Relaxed structures: LiLuO2

In LiLuO2, every Lu atom was replaced by Sc, Gd or Bi. Each began in the structure of LiLuO2, and the atoms and the lattice relaxed within its symmetry.

LiLuO2 (I41/amd), relaxed in PBEsol (VASP):
{"group": "I4_1/amd", "origin": 2, "cell": {"a": 4.31, "c": 9.884}, "sites": [["Li", "4b", 0, 0.25, 0.375], ["Lu", "4a", 0, 0.25, 0.875], ["O", "8e", 0, 0.25, 0.0993]]}

LiGdO2 (I41/amd), spin-polarized, unstable to distortion according to a learned potential, relaxed in PBEsol (VASP):
{"group": "I4_1/amd", "origin": 2, "cell": {"a": 4.463, "c": 10.649}, "sites": [["Gd", "4a", 0, 0.25, 0.875], ["Li", "4b", 0, 0.25, 0.375], ["O", "8e", 0, 0.25, 0.0948]]}

LiBiO2 (I41/amd), held on the lattice of LiLuO2, relaxed in PBEsol (VASP):
{"group": "I4_1/amd", "origin": 2, "cell": {"a": 4.31, "c": 9.884}, "sites": [["Bi", "4b", 0, 0.25, 0.375], ["Li", "4a", 0, 0.25, 0.875], ["O", "8e", 0, 0.25, 0.1017]]}
